Crystal record: VCrP2Se8 (C2)

The starting structure is that of CrPS4 (C2), with S replaced by Se and half of the Cr replaced by V in one ordered arrangement.

Method
Our DFT code relaxed the cell in r2SCAN+rVV10, with our DFT code's soft PAW datasets, plane waves to 500 eV, Gaussian smearing of 0.1 eV. That geometry also served for the hybrid HSE06 (VASP). A copy was also relaxed with rVV10 (our DFT code).

Computing times, on virtual CPUs of a shared Intel Xeon (Granite Rapids) server
Method | k-points | One run
r2SCAN+rVV10 (our DFT code) | 5×5×5 | 1.8 min on 16 CPUs
r2SCAN+rVV10 (VASP) | 5×5×5 | not given
rVV10 (our DFT code) | 5×5×5 | 64 s on 16 CPUs
HSE06 (VASP) | 3×3×3 | not given
One run is the wall time to compute the 12-atom cell from scratch, at fixed geometry with those k-points, plus any analysis of its bands, orbitals and charges, which differs between methods.

The formation energy's elemental references include orthorhombic P. The spins were started parallel, and another order may lie lower.

Structure
The crystal is monoclinic (C2). Its primitive cell in fractional coordinates:
a, b, c = 6.921, 6.921, 6.439 Å; α, β, γ = 91.18°, 91.18°, 67.51°
P 0.0367 0.5567 0.1629
P 0.4433 0.9633 0.8371
V 0.4916 0.5084 0
Cr 0.997 0.003 0
Se 0.3656 0.8898 0.1544
Se 0.1102 0.6344 0.8456
Se 0.847 0.3556 0.2012
Se 0.6444 0.153 0.7988
Se 0.6144 0.6521 0.6988
Se 0.3479 0.3856 0.3012
Se 0.1371 0.1288 0.6945
Se 0.8712 0.8629 0.3055

Properties
Method | Band gap (eV) | Formation energy (eV/atom) | Spin moment per atom (μB) | Volume per atom (Å³)
r2SCAN+rVV10 | 0.16 | −0.444 | 0.42 | 23.74
HSE06 | 1.04 | n/a | 0.42 | n/a
rVV10 | 0.00 | −0.244 | 0.40 | 24.16

The r2SCAN+rVV10 gap is so narrow that the bands may be crossed or inverted. Local-orbital LDA in the program CP2K has no result, as it didn't converge within the allowed steps.